Relaxed structures: YSc5N6

In YSc5N6, a fraction x of the Sc atoms was replaced by Al. Every composition used one cell of 12 atoms with 5 of these sites, and the atoms and the lattice relaxed.

YSc5N6 (P2/m), relaxed in PBE (VASP):
{"group": "P2/m", "cell": {"a": 5.622, "b": 3.245, "c": 7.943, "beta": 90.02}, "sites": [["N", "1f", 0, 0.5, 0.5], ["N", "1g", 0.5, 0, 0.5], ["N", "2m", 0.1752, 0, 0.8247], ["N", "2n", 0.3409, 0.5, 0.1715], ["Sc", "1d", 0.5, 0, 0], ["Sc", "2m", 0.1692, 0, 0.3388], ["Sc", "2n", 0.3356, 0.5, 0.6648], ["Y", "1b", 0, 0.5, 0]]}

YSc4AlN6 (Pm), relaxed in PBE (VASP):
{"group": "Pm", "cell": {"a": 5.6, "b": 3.192, "c": 7.839, "beta": 90.8}, "sites": [["Al", "1a", 0.81, 0, 0.3468], ["N", "1a", 0.1932, 0, 0.1696], ["N", "1a", 0.5054, 0, 0.4959], ["N", "1a", 0.8297, 0, 0.8227], ["N", "1b", 0.3419, 0.5, 0.8271], ["N", "1b", 0.6733, 0.5, 0.1859], ["N", "1b", 0.9865, 0.5, 0.4881], ["Sc", "1a", 0.162, 0, 0.6582], ["Sc", "1a", 0.5, 0, 0.0019], ["Sc", "1b", 0.3352, 0.5, 0.3341], ["Sc", "1b", 0.6634, 0.5, 0.663], ["Y", "1b", 0.9995, 0.5, 0.0066]]}

YSc2Al3N6 (P2/m), unstable to distortion according to a learned potential, relaxed in PBE (VASP):
{"group": "P2/m", "cell": {"a": 5.54, "b": 3.11, "c": 7.753, "beta": 90.92}, "sites": [["Al", "1d", 0.5, 0, 0], ["Al", "2m", 0.2013, 0, 0.6467], ["N", "1f", 0, 0.5, 0.5], ["N", "1g", 0.5, 0, 0.5], ["N", "2m", 0.2299, 0, 0.1493], ["N", "2n", 0.3097, 0.5, 0.8013], ["Sc", "2n", 0.3387, 0.5, 0.328], ["Y", "1b", 0, 0.5, 0]]}

YAl5N6 (P2/m), relaxed in PBE (VASP):
{"group": "P2/m", "cell": {"a": 5.207, "b": 3.001, "c": 7.35, "beta": 90.14}, "sites": [["Al", "1d", 0.5, 0, 0], ["Al", "2m", 0.1732, 0, 0.3453], ["Al", "2n", 0.3372, 0.5, 0.6636], ["N", "1f", 0, 0.5, 0.5], ["N", "1g", 0.5, 0, 0.5], ["N", "2m", 0.1867, 0, 0.8102], ["N", "2n", 0.3531, 0.5, 0.1788], ["Y", "1b", 0, 0.5, 0]]}
